Computed properties of Cs2LiGaCl6 (R-3m)

This crystal was derived from Cs2LiScCl6 (R-3m) by replacing Sc by Ga.

GPAW relaxed the cell in PBEsol, with GPAW's PBE PAW data sets, plane waves to 550 eV, Gaussian smearing of 0.02 eV. That geometry also served for the hybrid HSE06 (VASP). A copy was also relaxed with the machine-learned potential MACE-MPA-0.

Computing times, on virtual CPUs of a shared server
Method | k-points | One run
PBEsol (GPAW) | 3×3×3 | 6 min on 4 CPUs
HSE06 (VASP) | 2×2×2 | not given
MACE-MPA-0 | n/a | under 1 s on 1 CPU
One run is the wall time to compute the 20-atom cell from scratch, at fixed geometry with those k-points, plus any analysis of its bands, orbitals and charges, which differs between methods.

Band gap (eV): PBEsol gives 3.06, HSE06 gives 4.61
Formation energy (eV/atom): PBEsol gives −1.732, MACE-MPA-0 gives −1.752
Volume per atom (Å³): PBEsol gives 25.89, MACE-MPA-0 gives 28.14
Harmonic-mean electron mass (m_e): PBEsol gives 0.766
Harmonic-mean hole mass (m_e): PBEsol gives 1.59

In PBEsol the gap is direct; the valence edge is mainly Cl p; the conduction edge is mainly Ga s and Cl p. Local-orbital PBE in the program CP2K disagrees on the harmonic-mean hole mass, giving 2.07 m_e. mBJ in the program VASP has no result, as it failed a test of convergence.

At 0 K, MACE-MPA-0 finds it unstable against strain.

Trigonal, R-3m (No. 166, hexagonal axes), with a = 7.143 Å, c = 35.148 Å
Li 6c (0, 0, 0.4129)
Cl 18h (0.0235, 0.5118, 0.1265), 18h (0.1576, 0.3152, 0.0391)
Ga 3a (0, 0, 0), 3b (0, 0, 1/2)
Cs 6c (0, 0, 0.1256), 6c (0, 0, 0.2905)